Magnetic moments of La5Re3CoO16 (P-1)

The starting structure is Materials Project mp-698050.

Method
VASP relaxed the atoms and the lattice in PBE+U, with PBE PAW potentials (O, Co, La, Re), a 520 eV cutoff, Gaussian smearing of 0.05 eV, U = 3.32 eV on Co d and 4×4×2 k-points along the computed cell's own vectors. r2SCAN was run once at that geometry, with no U, from the same starting spins. The spins are collinear and spin–orbit coupling is left out, so no moment has an orbital part. An atom's moment is the part within a sphere round it, so the atoms' moments needn't add up to the cell's. In a test, such moments on V to Ni lay typically 0.2 to 0.4 μB from measured ordered moments.

Computing times, on virtual CPUs of a shared Intel Xeon server
Method | k-points | Work | Runs | Total CPU time
PBE+U (VASP) | 4×4×2 | 1 cell of 25 atoms, relaxed | 17 | 46 h
r2SCAN (VASP) | 4×4×2 | 1 cell of 25 atoms, fixed geometry | 1 | 5.2 h
A total includes any relaxation, mostly from another method's geometry, and further runs for band edges, spin states, other properties or references, whose cells and meshes can differ.

The PBE+U formation energy is against the pure elements, each relaxed by the same method but with no U on Co. It includes the fitted corrections of Wang et al. (2021) that the Materials Project uses: −0.687 eV for each O and −1.638 eV for each Co. In a test on known compounds, such values lay typically 0.05 eV per atom from measured enthalpies, and over 0.18 in one case of ten. It doesn't show whether the crystal is stable against other compounds.

Structure
The crystal is triclinic (P-1). Its 25-atom cell in extended XYZ format, in Å:
25
Lattice="5.6893 0.0239 -0.0157 -0.023 5.6902 0.0002 -0.6135 -0.652 10.1979" pbc="T T T"
O 1.495 1.462 4.427
O 3.558 3.6 5.755
O 0.868 0.816 6.877
O 4.184 4.246 3.305
O 2.607 2.595 8.173
O 2.446 2.467 2.009
O 4.743 4.738 8.294
O 0.31 0.324 1.888
O 3.622 0.926 6.466
O 1.431 4.136 3.717
O 0.879 3.561 6.466
O 4.174 1.501 3.716
O 1.119 3.984 10.175
O 3.933 1.078 0.007
O 4.674 4.05 0.36
O 0.379 1.012 9.822
Co 2.833 2.857 -0.008
La 2.791 0.032 1.995
La 2.262 5.03 8.188
La 0.047 2.734 2.098
La 5.006 2.328 8.085
La -0.307 -0.326 5.099
Re 2.151 2.142 6.164
Re 2.902 2.92 4.019
Re 0 0 0

Spin moments in μB, in the same order of atoms:
PBE+U: 0.00 0.00 0.00 0.00 0.03 0.03 −0.05 −0.05 0.00 0.00 0.00 0.00 −0.02 −0.02 −0.02 −0.02 2.64 −0.02 −0.02 −0.02 −0.02 0.00 −0.02 −0.02 −1.33
r2SCAN: 0.00 0.00 0.00 0.00 0.05 0.05 0.05 0.05 0.00 0.00 0.00 0.00 0.12 0.12 0.08 0.08 2.68 0.01 0.01 0.01 0.01 0.00 0.01 0.01 1.57

Results
Net spin moment of the 25-atom cell: PBE+U gives 1.00 μB, r2SCAN gives 5.00 μB
Formation energy: PBE+U gives −2.957 eV/atom
Volume: PBE+U gives 13.20 Å³ per atom

In PBE+U the state given has antiparallel spins that don't cancel, and a gap at the computed k-points. Its spins started with sizes of 4 μB on Co and 1 μB on Re. The crystal was first relaxed from a start with parallel spins, and one other pattern of signs was then tried at that geometry. That ended with much the same moments as the first. An order that wasn't tried may lie lower. The relaxation kept the symmetry of the atoms and their starting spins. Any distortions of under 0.02 Å were then averaged out. r2SCAN reached another spin state than PBE+U did.

Experiment
The measured saturation moment per atom is 0.052 μB at 2 K (Cuthbert, 2008; it includes the orbital moment), while PBE+U gives 0.04 μB.